Relaxed structures: MgGeTi2O6

One point defect at a time was put into MgGeTi2O6: Ge vacancy; Mg interstitial. The perfect cell has 40 atoms. Its lattice was held, and the atoms relaxed.

A neutral Ge vacancy in MgGeTi2O6 (R3), 40-atom cell, relaxed in PBEsol (VASP):
39
Lattice="5.1462 -2.9711 4.7401 -5.1462 -2.9711 4.7401 0 -5.9423 -4.7401" pbc="T T T"
Ti -0.062 -6.012 -2.759
O 0.413 -7.312 -1.34
O -1.517 -5.727 -1.311
O 0.803 -4.46 -1.165
Ge 2.739 -7.553 -0.36
Ge -2.7 -7.341 -0.402
Ge 0.016 -2.94 -0.348
Mg 0.052 -5.977 0.272
O -0.826 -4.252 1.106
O 1.504 -3.051 1.108
O -0.705 -1.642 1.065
O 4.133 -7.513 1.15
O -3.273 -6.05 1.169
O 1.741 -8.799 1.302
O -3.477 -8.807 1.375
O -0.932 -7.475 1.362
O 1.835 -5.948 1.415
Ti 0.039 -8.877 2.136
Ti -2.494 -4.535 2.052
Ti 2.535 -4.38 2.072
Ti -0.011 -3.01 2.646
Ti -2.515 -7.414 2.666
Ti 2.54 -7.4 2.66
O -2.04 -5.87 3.434
O -1.632 -3.387 3.438
O 0.617 -10.355 3.531
O 1.017 -7.758 3.522
O -4.255 -4.507 3.547
O 1.157 -4.144 3.463
O 3.523 -3.192 3.506
O -1.495 -8.68 3.557
O 3.437 -5.882 3.595
Mg 2.429 -4.582 5.037
Mg -2.445 -4.502 5.008
Mg -0.021 -8.728 5.061
O -0.918 -7.251 6.071
O -0.748 -4.481 6.133
O 1.649 -6.073 6.179
Ti -0.017 -5.93 7.198

A neutral Mg interstitial in MgGeTi2O6 (R3), 40-atom cell, relaxed in PBEsol (VASP):
{"group": "R3", "cell": {"a": 10.292, "c": 14.22}, "sites": [["Ge", "3a", 0, 0, 0.6247], ["Ge", "9b", 0.1575, 0.811, 0.9714], ["Mg", "3a", 0, 0, 0.3693], ["Mg", "3a", 0, 0, 0.9963], ["Mg", "9b", 0.1609, 0.3357, 0.6868], ["O", "9b", 0.0009, 0.326, 0.4278], ["O", "9b", 0.002, 0.8311, 0.7536], ["O", "9b", 0.0116, 0.8501, 0.0935], ["O", "9b", 0.0136, 0.1951, 0.5771], ["O", "9b", 0.0175, 0.1579, 0.2585], ["O", "9b", 0.0341, 0.6733, 0.247], ["O", "9b", 0.1592, 0.685, 0.0855], ["O", "9b", 0.1728, 0.0551, 0.909], ["Ti", "3a", 0, 0, 0.1724], ["Ti", "3a", 0, 0, 0.816], ["Ti", "9b", 0.0056, 0.493, 0.8474], ["Ti", "9b", 0.163, 0.8247, 0.483]]}
